Relaxed structures: Fe3N

One point defect at a time was put into Fe3N: N vacancy; O interstitial. The perfect cell has 24 atoms. Its lattice was held, and the atoms relaxed.

Fe3N (P6322), spin-polarized, relaxed in PBE (VASP):
{"group": "P6_322", "cell": {"a": 4.656, "c": 4.313}, "sites": [["Fe", "6g", 0, 0.3261, 0.5], ["N", "2c", "1/3", "2/3", 0.25]]}

A neutral N vacancy in Fe3N (P6322), 24-atom cell, spin-polarized, relaxed in PBE (VASP):
{"group": "R32", "cell": {"a": 8.064, "c": 12.939}, "sites": [["Fe", "18f", 0.1052, 0.22, 0.5808], ["Fe", "18f", 0.1072, 0.224, 0.2505], ["Fe", "18f", 0.1077, 0.5525, 0.5829], ["N", "6c", 0, 0, 0.167], ["N", "9d", 0, 0.662, 0]]}

A neutral O interstitial in Fe3N (P6322), 24-atom cell, spin-polarized, relaxed in PBE (VASP):
{"group": "R32", "cell": {"a": 8.064, "c": 12.939}, "sites": [["Fe", "18f", 0.1007, 0.5577, 0.7636], ["Fe", "18f", 0.1047, 0.5594, 0.4102], ["Fe", "18f", 0.1095, 0.555, 0.0832], ["N", "3b", 0, 0, 0.5], ["N", "6c", 0, 0, 0.1837], ["N", "9d", 0, 0.3281, 0], ["O", "3a", 0, 0, 0]]}
